Relaxed structures: MgPbSnS3

In MgPbSnS3, every Pb atom was replaced by Ge or Cd. Each began in the structure of MgPbSnS3, and the atoms and the lattice relaxed within its symmetry.

MgGeSnS3 (P3m1), relaxed in PBEsol (Quantum ESPRESSO):
{"group": "P3m1", "cell": {"a": 3.845, "c": 9.489}, "sites": [["Ge", "1c", "2/3", "1/3", 0.3434], ["Mg", "1b", "1/3", "2/3", 0.6583], ["S", "1a", 0, 0, 0.5069], ["S", "1b", "1/3", "2/3", 0.1851], ["S", "1c", "2/3", "1/3", 0.8068], ["Sn", "1a", 0, 0, 0.9994]]}

MgCdSnS3 (P3m1), relaxed in r2SCAN (VASP):
{"group": "P3m1", "cell": {"a": 3.88, "c": 9.625}, "sites": [["Cd", "1c", "2/3", "1/3", 0.3451], ["Mg", "1b", "1/3", "2/3", 0.6596], ["S", "1a", 0, 0, 0.5097], ["S", "1b", "1/3", "2/3", 0.1825], ["S", "1c", "2/3", "1/3", 0.8058], ["Sn", "1a", 0, 0, 0.9974]]}

MgCdSnS3 (P3m1), relaxed in PBEsol (Quantum ESPRESSO):
{"group": "P3m1", "cell": {"a": 3.85, "c": 9.498}, "sites": [["Cd", "1c", "2/3", "1/3", 0.3446], ["Mg", "1b", "1/3", "2/3", 0.6594], ["S", "1a", 0, 0, 0.5082], ["S", "1b", "1/3", "2/3", 0.1826], ["S", "1c", "2/3", "1/3", 0.8072], ["Sn", "1a", 0, 0, 0.998]]}

MgCdSnS3 (P3m1), relaxed in LDA (GPAW):
{"group": "P3m1", "cell": {"a": 3.815, "c": 9.405}, "sites": [["Cd", "1c", "2/3", "1/3", 0.3447], ["Mg", "1b", "1/3", "2/3", 0.659], ["S", "1a", 0, 0, 0.5072], ["S", "1b", "1/3", "2/3", 0.1838], ["S", "1c", "2/3", "1/3", 0.8069], ["Sn", "1a", 0, 0, 0.9984]]}

MgCdSnS3 (P3m1), held on the lattice of MgPbSnS3, relaxed in r2SCAN (VASP):
{"group": "P3m1", "cell": {"a": 3.991, "c": 9.991}, "sites": [["Cd", "1c", "2/3", "1/3", 0.3505], ["Mg", "1b", "1/3", "2/3", 0.6665], ["S", "1a", 0, 0, 0.5024], ["S", "1b", "1/3", "2/3", 0.1777], ["S", "1c", "2/3", "1/3", 0.8006], ["Sn", "1a", 0, 0, 0.0023]]}

MgCdSnS3 (P3m1), held on the lattice of MgPbSnS3, relaxed in PBEsol (Quantum ESPRESSO):
{"group": "P3m1", "cell": {"a": 3.964, "c": 9.858}, "sites": [["Cd", "1c", "2/3", "1/3", 0.3452], ["Mg", "1b", "1/3", "2/3", 0.6614], ["S", "1a", 0, 0, 0.505], ["S", "1b", "1/3", "2/3", 0.1815], ["S", "1c", "2/3", "1/3", 0.807], ["Sn", "1a", 0, 0, 0.9997]]}
